Relaxed structures: InSn

Films of InSn with (010) faces were cut to different thicknesses. Each has the bulk's composition, and bare surfaces. Indices refer to the conventional cell of the ordered crystal (C2/m). On the cubic axes of the simpler crystal in which In and Sn aren't told apart, (010) is of the type {110}. The in-plane lattice was held at the bulk's, and all atoms relaxed.

InSn (C2/m), relaxed in PBEsol (VASP):
{"group": "C2/m", "cell": {"a": 5.733, "b": 3.299, "c": 5.873, "beta": 109.92}, "sites": [["In", "2d", 0, 0.5, 0.5], ["Sn", "2a", 0, 0, 0]]}

The (010) surface of InSn (C2/m), 4.9 Å film, relaxed in PBEsol (VASP):
6
Lattice="5.8723 0.0005 0 -1.9526 5.3897 0 0 0 16.299" pbc="T T F"
In 2.936 0 6.54
Sn -0.976 2.695 6.642
Sn 0 0 8.149
In 1.96 2.695 8.149
Sn -0.976 2.695 9.657
In 2.936 0 9.759

The (010) surface of InSn (C2/m), 6.6 Å film, relaxed in PBEsol (VASP):
8
Lattice="5.8723 0.0005 0 -1.9526 5.3897 0 0 0 17.9485" pbc="T T F"
In 2.936 0 6.709
Sn -0.976 2.695 6.819
In 1.96 2.695 7.989
Sn 0 0 8.088
Sn -0.976 2.695 9.861
In 2.936 0 9.959
Sn 0 0 11.13
In 1.96 2.695 11.24

The (010) surface of InSn (C2/m), 8.2 Å film, relaxed in PBEsol (VASP):
10
Lattice="5.8723 0.0005 0 -1.9526 5.3897 0 0 0 19.598" pbc="T T F"
In 2.936 0 6.58
Sn -0.976 2.695 6.751
In 1.96 2.695 8.145
Sn 0 0 8.193
In 2.936 0 9.799
Sn -0.976 2.695 9.799
Sn 0 0 11.405
In 1.96 2.695 11.453
Sn -0.976 2.695 12.847
In 2.936 0 13.018

The (010) surface of InSn (C2/m), 9.9 Å film, relaxed in PBEsol (VASP):
12
Lattice="5.8723 0.0005 0 -1.9526 5.3897 0 0 0 21.2475" pbc="T T F"
In 2.936 0 6.701
Sn -0.976 2.695 6.842
Sn 0 0 7.996
In 1.96 2.695 8.036
In 2.936 0 9.892
Sn -0.976 2.695 9.981
Sn 0 0 11.267
In 1.96 2.695 11.355
In 2.936 0 13.211
Sn -0.976 2.695 13.252
Sn 0 0 14.405
In 1.96 2.695 14.546
